Relaxed structures: HfZr2N3

Biaxial strain was applied to HfZr2N3 in the (100) plane. Positive strain is tensile. Indices refer to the conventional cell of the ordered crystal (I4/mmm). On the cubic axes of the simpler crystal in which Zr and Hf aren't told apart, (100) is of the type {110}. The atoms and the rest of the lattice relaxed, so that the only stress is the imposed one.

HfZr2N3 (I4/mmm), relaxed in optB86b-vdW (VASP):
{"group": "I4/mmm", "cell": {"a": 3.222, "c": 13.686}, "sites": [["Hf", "2a", 0, 0, 0], ["N", "2b", 0, 0, 0.5], ["N", "4e", 0, 0, 0.1625], ["Zr", "4e", 0, 0, 0.3308]]}

HfZr2N3 (I4/mmm), -2% biaxial strain in the (100) plane, relaxed in PBEsol (Quantum ESPRESSO):
{"group": "Immm", "cell": {"a": 3.141, "b": 3.251, "c": 13.339}, "sites": [["Hf", "2d", 0, 0.5, 0], ["N", "2b", 0, 0.5, 0.5], ["N", "4j", 0, 0.5, 0.1636], ["Zr", "4j", 0, 0.5, 0.3315]]}

HfZr2N3 (I4/mmm), -1% biaxial strain in the (100) plane, relaxed in PBEsol (Quantum ESPRESSO):
{"group": "Immm", "cell": {"a": 3.173, "b": 3.228, "c": 13.475}, "sites": [["Hf", "2d", 0, 0.5, 0], ["N", "2b", 0, 0.5, 0.5], ["N", "4j", 0, 0.5, 0.1634], ["Zr", "4j", 0, 0.5, 0.3314]]}

HfZr2N3 (I4/mmm), +1% biaxial strain in the (100) plane, relaxed in PBEsol (Quantum ESPRESSO):
{"group": "Immm", "cell": {"a": 3.183, "b": 3.237, "c": 13.747}, "sites": [["Hf", "2d", 0, 0.5, 0], ["N", "2b", 0, 0.5, 0.5], ["N", "4j", 0, 0.5, 0.1629], ["Zr", "4j", 0, 0.5, 0.3309]]}

HfZr2N3 (I4/mmm), +2% biaxial strain in the (100) plane, relaxed in PBEsol (Quantum ESPRESSO):
{"group": "Immm", "cell": {"a": 3.163, "b": 3.269, "c": 13.884}, "sites": [["Hf", "2d", 0, 0.5, 0], ["N", "2b", 0, 0.5, 0.5], ["N", "4j", 0, 0.5, 0.1626], ["Zr", "4j", 0, 0.5, 0.3307]]}

HfZr2N3 (I4/mmm), +2% biaxial strain in the (100) plane, relaxed in optB86b-vdW (VASP):
{"group": "Immm", "cell": {"a": 3.179, "b": 3.287, "c": 13.959}, "sites": [["Hf", "2d", 0, 0.5, 0], ["N", "2b", 0, 0.5, 0.5], ["N", "4j", 0, 0.5, 0.1619], ["Zr", "4j", 0, 0.5, 0.3302]]}

HfZr2N3 (I4/mmm), +2% biaxial strain in the (100) plane, other dimensions held, relaxed in PBEsol (Quantum ESPRESSO):
{"group": "Immm", "cell": {"a": 3.205, "b": 3.269, "c": 13.884}, "sites": [["Hf", "2d", 0, 0.5, 0], ["N", "2b", 0, 0.5, 0.5], ["N", "4j", 0, 0.5, 0.1627], ["Zr", "4j", 0, 0.5, 0.3307]]}
